Relaxed structures: LaAlO3

The amount of P in LaAlO3 was varied, by putting it in place of one Al atom in cells of 70, 40 and 20 atoms. In each cell the atoms and the lattice relaxed.

P substituting for Al in LaAlO3 (R-3c), 7.14% P, relaxed in r2SCAN:
{"group": "R-3", "cell": {"a": 14.164, "c": 13.117}, "sites": [["Al", "3b", 0, 0, 0.5], ["Al", "18f", 0.0484, 0.2383, 0.6678], ["Al", "18f", 0.0485, 0.241, 0.1684], ["La", "6c", 0, 0, 0.2526], ["La", "18f", 0.0476, 0.2401, 0.9162], ["La", "18f", 0.048, 0.2374, 0.4171], ["O", "18f", 0.0025, 0.5002, 0.7484], ["O", "18f", 0.0214, 0.1086, 0.076], ["O", "18f", 0.0249, 0.6195, 0.0821], ["O", "18f", 0.0252, 0.1198, 0.5837], ["O", "18f", 0.026, 0.6189, 0.583], ["O", "18f", 0.0701, 0.8576, 0.7521], ["O", "18f", 0.0704, 0.8574, 0.2469], ["P", "3a", 0, 0, 0]]}

P substituting for Al in LaAlO3 (R-3c), 7.14% P, relaxed in PBEsol:
{"group": "R-3", "cell": {"a": 14.1, "c": 13.06}, "sites": [["Al", "3b", 0, 0, 0.5], ["Al", "18f", 0.0483, 0.2383, 0.6678], ["Al", "18f", 0.0485, 0.2403, 0.1679], ["La", "6c", 0, 0, 0.2528], ["La", "18f", 0.0477, 0.2406, 0.9161], ["La", "18f", 0.0479, 0.2374, 0.417], ["O", "18f", 0.0036, 0.502, 0.7482], ["O", "18f", 0.0195, 0.1085, 0.0763], ["O", "18f", 0.0253, 0.6181, 0.0822], ["O", "18f", 0.0255, 0.62, 0.5832], ["O", "18f", 0.0269, 0.1204, 0.5837], ["O", "18f", 0.0697, 0.8584, 0.2468], ["O", "18f", 0.0707, 0.8567, 0.7521], ["P", "3a", 0, 0, 0]]}

P substituting for Al in LaAlO3 (R-3c), 12.5% P, relaxed in r2SCAN:
{"group": "R3", "cell": {"a": 10.872, "c": 13.201}, "sites": [["Al", "3a", 0, 0, 0.4955], ["Al", "9b", 0.0011, 0.5017, 0.0034], ["Al", "9b", 0.007, 0.5004, 0.5008], ["La", "3a", 0, 0, 0.2237], ["La", "3a", 0, 0, 0.7412], ["La", "9b", 0.0089, 0.5029, 0.2542], ["La", "9b", 0.1708, 0.8285, 0.0843], ["O", "9b", 0.0003, 0.7656, 0.2479], ["O", "9b", 0.0063, 0.736, 0.7461], ["O", "9b", 0.0509, 0.8971, 0.9133], ["O", "9b", 0.0624, 0.3884, 0.9287], ["O", "9b", 0.0732, 0.168, 0.4188], ["O", "9b", 0.1172, 0.4377, 0.4269], ["O", "9b", 0.1671, 0.0931, 0.5831], ["O", "9b", 0.1919, 0.0559, 0.0897], ["P", "3a", 0, 0, 0.978]]}

P substituting for Al in LaAlO3 (R-3c), 12.5% P, relaxed in PBEsol:
{"group": "R3", "cell": {"a": 10.842, "c": 13.083}, "sites": [["Al", "3a", 0, 0, 0.4967], ["Al", "9b", 0.0009, 0.5018, 0.003], ["Al", "9b", 0.0066, 0.5002, 0.5009], ["La", "3a", 0, 0, 0.2222], ["La", "3a", 0, 0, 0.7437], ["La", "9b", 0.0081, 0.5021, 0.2546], ["La", "9b", 0.1719, 0.8268, 0.084], ["O", "9b", 0.0004, 0.7687, 0.247], ["O", "9b", 0.0065, 0.7341, 0.746], ["O", "9b", 0.0491, 0.8945, 0.9154], ["O", "9b", 0.0619, 0.3883, 0.9282], ["O", "9b", 0.0724, 0.1681, 0.419], ["O", "9b", 0.1191, 0.4392, 0.4276], ["O", "9b", 0.1672, 0.0946, 0.5835], ["O", "9b", 0.1923, 0.0536, 0.0866], ["P", "3a", 0, 0, 0.9836]]}

P substituting for Al in LaAlO3 (R-3c), 25% P, relaxed in r2SCAN:
20
Lattice="-2.8144 4.8618 -0.0776 5.4463 -0.1045 -0.119 2.8853 1.8072 -9.2951" pbc="T T T"
P 2.665 2.238 -9.153
O 4.019 6.337 -8.566
La 5.369 3.556 -8.478
O 2.661 3.804 -8.486
O 1.112 5.493 -7.519
Al 2.545 4.737 -6.746
O 4.21 3.949 -6.234
La 2.762 1.55 -5.732
O 1.559 3.652 -5.707
O 5.563 1.325 -5.547
Al 5.521 3.103 -4.804
O 0.103 5.001 -3.819
O 4.01 2.614 -3.676
La 2.748 4.803 -3.53
O 1.249 2.546 -3.326
Al 2.72 1.706 -2.561
O 1.759 0.633 -1.503
O 4.479 0.712 -1.387
La -0.132 3.43 -1.356
O 2.914 2.949 -1.256

P substituting for Al in LaAlO3 (R-3c), 25% P, relaxed in PBEsol:
20
Lattice="-2.7774 4.8167 -0.0594 5.4033 -0.0875 -0.1185 2.8685 1.7694 -9.2055" pbc="T T T"
P 2.665 2.142 -9.085
O 3.979 6.241 -8.463
La 5.352 3.494 -8.372
O 2.664 3.742 -8.401
O 1.108 5.462 -7.46
Al 2.566 4.71 -6.708
O 4.223 3.918 -6.162
La 2.751 1.537 -5.666
O 1.584 3.628 -5.645
O 5.534 1.33 -5.507
Al 5.483 3.098 -4.76
O 0.114 4.949 -3.755
O 3.979 2.601 -3.624
La 2.743 4.766 -3.492
O 1.239 2.51 -3.28
Al 2.718 1.676 -2.499
O 1.718 0.614 -1.45
O 4.406 0.732 -1.402
La -0.099 3.373 -1.335
O 2.854 2.957 -1.202

P substituting for Al in LaAlO3 (R-3c), 25% P, relaxed in r2SCAN+rVV10:
20
Lattice="-2.7987 4.8349 -0.0643 5.4231 -0.1001 -0.1151 2.8684 1.7723 -9.2364" pbc="T T T"
P 2.65 2.176 -9.097
O 3.997 6.25 -8.48
La 5.346 3.498 -8.4
O 2.642 3.743 -8.415
O 1.12 5.476 -7.485
Al 2.546 4.716 -6.713
O 4.199 3.921 -6.178
La 2.754 1.54 -5.699
O 1.551 3.637 -5.678
O 5.54 1.322 -5.521
Al 5.498 3.087 -4.768
O 0.105 4.959 -3.776
O 3.999 2.587 -3.637
La 2.74 4.773 -3.498
O 1.25 2.519 -3.308
Al 2.716 1.684 -2.529
O 1.736 0.621 -1.481
O 4.43 0.712 -1.374
La -0.119 3.396 -1.336
O 2.876 2.941 -1.23
